Crystal record: Cs2SnBrCl5 (I4mm)

Cs2SnBrCl5 was built from Cs2SnCl6 (Fm-3m) by replacing 16.7% of the Cl by Br in an ordered pattern.

Structure relaxed by PBEsol in the program VASP. Also run on that structure: the hybrid HSE06@PBE (GPAW). Relaxed separately: the machine-learned potential PET-OMat-S.

Computing times, on virtual CPUs of a shared server
Method | k-points | One run
PBEsol (VASP) | 5×5×5 | not given
HSE06@PBE (GPAW) | 3×3×3 | 2.4 min on 4 CPUs
PET-OMat-S | n/a | under 1 s on 1 CPU
One run is the wall time to compute the 9-atom cell from scratch, at fixed geometry with those k-points, plus any analysis of its bands, orbitals and charges, which differs between methods.

The formation energy's elemental references include the Br2 molecule.

The crystal is tetragonal (I4mm). Its primitive cell in POSCAR format:
Cs2SnBrCl5
1.0
0 5.2476 5.1619
5.2476 0 5.1619
5.2476 5.2476 0
Br Cl Sn Cs
1 5 1 2
Direct
0.2507 0.2507 0.7493
0.7642 0.2322 0.2358
0.2322 0.7642 0.2358
0.7614 0.7614 0.2386
0.2322 0.7642 0.7678
0.7642 0.2322 0.7678
0.9982 0.9982 0.0018
0.2485 0.2485 0.2515
0.7485 0.7485 0.7515

Sn has 1 Br at 2.61 and 5 Cl at 2.45 to 2.46 Å.

Band gap (eV): PBEsol gives 2.19, HSE06@PBE gives 3.44
Formation energy (eV/atom): PBEsol gives −1.562, PET-OMat-S gives −1.668
Volume per atom (Å³): PBEsol gives 31.59, PET-OMat-S gives 35.55
Mean static permittivity: PBEsol gives 6.4
Bulk modulus (GPa): PBEsol gives 11, PET-OMat-S gives 8
Harmonic-mean electron mass (m_e): PBEsol gives 0.501
Mean electronic permittivity: PBEsol gives 3.07
Shear modulus (GPa): PBEsol gives 6, PET-OMat-S gives 4
Debye temperature from elasticity (K): PBEsol gives 134, PET-OMat-S gives 114

In PBEsol the gap is direct; the valence edge is mainly Br p and Cl p; the conduction edge is mainly Sn s and Cl p. Local-orbital LDA in the program CP2K disagrees on the volume per atom, giving 28.79 Å³.

At 0 K, PBEsol finds no imaginary vibration at the zone centre.